Relaxed structures: Al6PAs5

In Al6PAs5, one As atom in 10 (site 3 of 5) was replaced by Sn or Sb. All runs used one cell of 24 atoms, in which the atoms and the lattice relaxed.

Al6PAs5 (Cm), relaxed in LDA (VASP):
{"group": "Cm", "cell": {"a": 20.601, "b": 3.969, "c": 6.875, "beta": 109.48}, "sites": [["Al", "2a", 0.0006, 0.5, 0.4997], ["Al", "2a", 0.1681, 0.5, 0.3281], ["Al", "2a", 0.1685, 0, 0.8417], ["Al", "2a", 0.3302, 0.5, 0.1643], ["Al", "2a", 0.3334, 0, 0.6659], ["Al", "2a", 0.4995, 0.5, 0.0003], ["As", "2a", 0.0425, 0, 0.7106], ["As", "2a", 0.0425, 0.5, 0.2079], ["As", "2a", 0.2082, 0, 0.5419], ["As", "2a", 0.3741, 0.5, 0.8759], ["As", "2a", 0.3745, 0, 0.3727], ["P", "2a", 0.2081, 0.5, 0.041]]}

Sn substituting for As (site 3 of 5) in Al6PAs5 (Cm), 1 in 10, spin-polarized, relaxed in LDA (VASP):
24
Lattice="-2.3007 -3.9599 6.505 2.3028 -3.9824 -6.518 8.1574 1.9941 6.5509" pbc="T T T"
As 1.559 -3.978 -1.886
Al 3.877 -3.978 -1.027
Sn 8.183 -2.002 -0.739
P 4.189 -1.991 0.292
Al 6.401 -1.979 1.136
As 0.467 -5.921 1.384
As 0.401 -2.009 1.366
Al 2.688 -2.007 2.135
Al 2.783 -5.936 2.155
As 6.994 -3.974 2.437
Al -1.129 -5.951 3.245
Al -1.142 -1.976 3.253
As 3.123 -3.949 3.537
As 3.061 -0.025 3.516
Al 5.412 -3.88 4.284
Al 5.37 -0.066 4.277
As -0.677 -3.962 4.609
Al 1.612 -3.961 5.477
As 5.823 -1.974 5.744
Al 8.149 -1.98 6.54
Al -2.156 -3.941 6.551
P 1.963 -1.977 6.795
Al 4.208 -1.977 7.595
As 4.686 -3.96 8.957

Sb substituting for As (site 3 of 5) in Al6PAs5 (Cm), 1 in 10, relaxed in LDA (VASP):
24
Lattice="-2.3077 -3.997 6.5293 2.3079 -3.9974 -6.5296 8.0669 1.9986 6.5258" pbc="T T T"
Al 1.159 -5.991 -3.261
Al 1.169 -2.004 -3.263
As 1.551 -3.998 -1.89
Al 3.862 -3.999 -1.034
Sb 8.064 -1.999 -0.809
P 4.178 -1.999 0.275
Al 6.387 -1.999 1.145
As 0.433 -5.97 1.382
As 0.387 -2.022 1.366
Al 2.685 -2.013 2.135
Al 2.751 -5.983 2.155
As 6.912 -4.001 2.424
As 3.071 -3.98 3.529
As 3.037 -0.018 3.515
Al 5.37 -3.906 4.286
Al 5.35 -0.09 4.28
As -0.717 -3.996 4.625
Al 1.577 -3.996 5.49
As 5.741 -1.997 5.725
Al 8.055 -2.003 6.519
Al -2.177 -3.991 6.579
P 1.914 -1.998 6.796
Al 4.154 -1.999 7.597
As 4.604 -3.994 8.956
